Relaxed structures: CaMgSbI

A second layer was laid on a sheet of CaMgSbI, in different stackings. The atoms and the in-plane lattice relaxed, and the threefold axis kept the layers from sliding.

A sheet of CaMgSbI, relaxed in HSE06+D3 (VASP):
8
Lattice="-4.6026 0 0 2.3013 -3.986 0 0 0 24.09" pbc="T T F"
I -2.301 -1.329 6.532
Ca 0 0 8.239
Sb 0 -2.657 10.125
Mg -2.301 -1.329 11.071
Mg 0 -2.657 13.019
Sb -2.301 -1.329 13.965
Ca 0 0 15.851
I 0 -2.657 17.558

A sheet of CaMgSbI, relaxed in rVV10 (our DFT code):
8
Lattice="-4.6361 0 0 2.318 -4.015 0 0 0 24.09" pbc="T T F"
I -2.318 -1.338 6.483
Ca 0 0 8.195
Sb 0 -2.677 10.084
Mg -2.318 -1.338 11.063
Mg 0 -2.677 13.027
Sb -2.318 -1.338 14.006
Ca 0 0 15.895
I 0 -2.677 17.607

A sheet of CaMgSbI, relaxed in r2SCAN+D3(BJ) (our DFT code):
8
Lattice="-4.5945 0 0 2.2972 -3.979 0 0 0 24.09" pbc="T T F"
I -2.297 -1.326 6.538
Ca 0 0 8.245
Sb 0 -2.653 10.122
Mg -2.297 -1.326 11.069
Mg 0 -2.653 13.021
Sb -2.297 -1.326 13.967
Ca 0 0 15.845
I 0 -2.653 17.552

A sheet of CaMgSbI, two layers, parallel, I over Ca, relaxed in HSE06+D3 (VASP):
16
Lattice="-4.6071 0 0 2.3036 -3.9899 0 0 0 37.7719" pbc="T T F"
I 0 -2.66 6.137
Ca -2.304 -1.33 7.84
Sb 0 0 9.724
Mg 0 -2.66 10.668
Mg 0 0 12.615
Sb 0 -2.66 13.557
Ca -2.304 -1.33 15.433
I 0 0 17.119
I -2.304 -1.33 20.653
Ca 0 0 22.339
Sb 0 -2.66 24.215
Mg -2.304 -1.33 25.157
Mg 0 -2.66 27.104
Sb -2.304 -1.33 28.047
Ca 0 0 29.932
I 0 -2.66 31.635

A sheet of CaMgSbI, two layers, parallel, I over Ca, relaxed in rVV10 (our DFT code):
16
Lattice="-4.6435 0 0 2.3218 -4.0214 0 0 0 37.7719" pbc="T T F"
I 0 -2.681 6.204
Ca -2.322 -1.34 7.911
Sb 0 0 9.795
Mg 0 -2.681 10.771
Mg 0 0 12.734
Sb 0 -2.681 13.709
Ca -2.322 -1.34 15.583
I 0 0 17.274
I -2.322 -1.34 20.498
Ca 0 0 22.189
Sb 0 -2.681 24.063
Mg -2.322 -1.34 25.038
Mg 0 -2.681 27.001
Sb -2.322 -1.34 27.977
Ca 0 0 29.861
I 0 -2.681 31.567

A sheet of CaMgSbI, two layers, parallel, I over Ca, relaxed in r2SCAN+D3(BJ) (our DFT code):
16
Lattice="-4.5956 0 0 2.2978 -3.9799 0 0 0 37.7719" pbc="T T F"
I 0 -2.653 6.181
Ca -2.298 -1.327 7.887
Sb 0 0 9.763
Mg 0 -2.653 10.708
Mg 0 0 12.661
Sb 0 -2.653 13.606
Ca -2.298 -1.327 15.477
I 0 0 17.171
I -2.298 -1.327 20.601
Ca 0 0 22.295
Sb 0 -2.653 24.166
Mg -2.298 -1.327 25.111
Mg 0 -2.653 27.064
Sb -2.298 -1.327 28.009
Ca 0 0 29.885
I 0 -2.653 31.591

A sheet of CaMgSbI, two layers, parallel, I over Sb, relaxed in HSE06+D3 (VASP):
16
Lattice="-4.6064 0 0 2.3032 -3.9892 0 0 0 37.7719" pbc="T T F"
I 0 -2.659 6.15
Ca -2.303 -1.33 7.854
Sb 0 0 9.739
Mg 0 -2.659 10.683
Mg 0 0 12.63
Sb 0 -2.659 13.573
Ca -2.303 -1.33 15.45
I 0 0 17.14
I 0 -2.659 20.632
Ca -2.303 -1.33 22.322
Sb 0 0 24.199
Mg 0 -2.659 25.142
Mg 0 0 27.089
Sb 0 -2.659 28.033
Ca -2.303 -1.33 29.918
I 0 0 31.622

A sheet of CaMgSbI, two layers, parallel, I over Sb, relaxed in rVV10 (our DFT code):
16
Lattice="-4.6426 0 0 2.3213 -4.0206 0 0 0 37.7719" pbc="T T F"
I 0 -2.68 6.22
Ca -2.321 -1.34 7.927
Sb 0 0 9.811
Mg 0 -2.68 10.787
Mg 0 0 12.75
Sb 0 -2.68 13.725
Ca -2.321 -1.34 15.599
I 0 0 17.294
I 0 -2.68 20.478
Ca -2.321 -1.34 22.173
Sb 0 0 24.047
Mg 0 -2.68 25.022
Mg 0 0 26.985
Sb 0 -2.68 27.961
Ca -2.321 -1.34 29.845
I 0 0 31.552

A sheet of CaMgSbI, two layers, parallel, I over Sb, relaxed in r2SCAN+D3(BJ) (our DFT code):
16
Lattice="-4.5949 0 0 2.2975 -3.9793 0 0 0 37.7719" pbc="T T F"
I 0 -2.653 6.192
Ca -2.297 -1.326 7.898
Sb 0 0 9.775
Mg 0 -2.653 10.72
Mg 0 0 12.673
Sb 0 -2.653 13.617
Ca -2.297 -1.326 15.488
I 0 0 17.185
I 0 -2.653 20.587
Ca -2.297 -1.326 22.284
Sb 0 0 24.154
Mg 0 -2.653 25.099
Mg 0 0 27.052
Sb 0 -2.653 27.997
Ca -2.297 -1.326 29.874
I 0 0 31.58

A sheet of CaMgSbI, two layers, turned 180°, I over Ca, relaxed in HSE06+D3 (VASP):
16
Lattice="-4.6068 0 0 2.3034 -3.9896 0 0 0 37.7719" pbc="T T F"
I 0 -2.66 6.144
Ca -2.303 -1.33 7.847
Sb 0 0 9.732
Mg 0 -2.66 10.676
Mg 0 0 12.623
Sb 0 -2.66 13.566
Ca -2.303 -1.33 15.442
I 0 0 17.13
I -2.303 -1.33 20.643
Ca 0 -2.66 22.33
Sb 0 0 24.206
Mg -2.303 -1.33 25.149
Mg 0 0 27.096
Sb -2.303 -1.33 28.039
Ca 0 -2.66 29.924
I 0 0 31.628

A sheet of CaMgSbI, two layers, turned 180°, I over Ca, relaxed in rVV10 (our DFT code):
16
Lattice="-4.6429 0 0 2.3214 -4.0208 0 0 0 37.7719" pbc="T T F"
I 0 -2.681 6.209
Ca -2.321 -1.34 7.916
Sb 0 0 9.801
Mg 0 -2.681 10.776
Mg 0 0 12.74
Sb 0 -2.681 13.715
Ca -2.321 -1.34 15.589
I 0 0 17.282
I -2.321 -1.34 20.489
Ca 0 -2.681 22.183
Sb 0 0 24.057
Mg -2.321 -1.34 25.032
Mg 0 0 26.996
Sb -2.321 -1.34 27.971
Ca 0 -2.681 29.856
I 0 0 31.563

A sheet of CaMgSbI, two layers, turned 180°, I over Ca, relaxed in r2SCAN+D3(BJ) (our DFT code):
16
Lattice="-4.5953 0 0 2.2976 -3.9796 0 0 0 37.7719" pbc="T T F"
I 0 -2.653 6.187
Ca -2.298 -1.327 7.893
Sb 0 0 9.77
Mg 0 -2.653 10.715
Mg 0 0 12.667
Sb 0 -2.653 13.612
Ca -2.298 -1.327 15.483
I 0 0 17.179
I -2.298 -1.327 20.593
Ca 0 -2.653 22.289
Sb 0 0 24.16
Mg -2.298 -1.327 25.104
Mg 0 0 27.057
Sb -2.298 -1.327 28.002
Ca 0 -2.653 29.879
I 0 0 31.585

A sheet of CaMgSbI, two layers, turned 180°, I over I, relaxed in HSE06+D3 (VASP):
16
Lattice="-4.6033 0 0 2.3016 -3.9866 0 0 0 38.4719" pbc="T T F"
I 0 -2.658 6.104
Ca -2.302 -1.329 7.809
Sb 0 0 9.695
Mg 0 -2.658 10.64
Mg 0 0 12.587
Sb 0 -2.658 13.532
Ca -2.302 -1.329 15.412
I 0 0 17.108
I 0 0 21.364
Ca -2.302 -1.329 23.06
Sb 0 -2.658 24.94
Mg 0 0 25.885
Mg 0 -2.658 27.832
Sb 0 0 28.777
Ca -2.302 -1.329 30.663
I 0 -2.658 32.368

A sheet of CaMgSbI, two layers, turned 180°, I over I, relaxed in rVV10 (our DFT code):
16
Lattice="-4.6385 0 0 2.3193 -4.0171 0 0 0 38.4719" pbc="T T F"
I 0 -2.678 6.139
Ca -2.319 -1.339 7.848
Sb 0 0 9.734
Mg 0 -2.678 10.711
Mg 0 0 12.673
Sb 0 -2.678 13.649
Ca -2.319 -1.339 15.525
I 0 0 17.224
I 0 0 21.248
Ca -2.319 -1.339 22.946
Sb 0 -2.678 24.823
Mg 0 0 25.799
Mg 0 -2.678 27.761
Sb 0 0 28.738
Ca -2.319 -1.339 30.624
I 0 -2.678 32.333

A sheet of CaMgSbI, two layers, turned 180°, I over I, relaxed in r2SCAN+D3(BJ) (our DFT code):
16
Lattice="-4.5936 0 0 2.2968 -3.9782 0 0 0 38.4719" pbc="T T F"
I 0 -2.652 6.13
Ca -2.297 -1.326 7.837
Sb 0 0 9.714
Mg 0 -2.652 10.659
Mg 0 0 12.612
Sb 0 -2.652 13.557
Ca -2.297 -1.326 15.43
I 0 0 17.13
I 0 0 21.342
Ca -2.297 -1.326 23.042
Sb 0 -2.652 24.915
Mg 0 0 25.86
Mg 0 -2.652 27.812
Sb 0 0 28.758
Ca -2.297 -1.326 30.635
I 0 -2.652 32.342
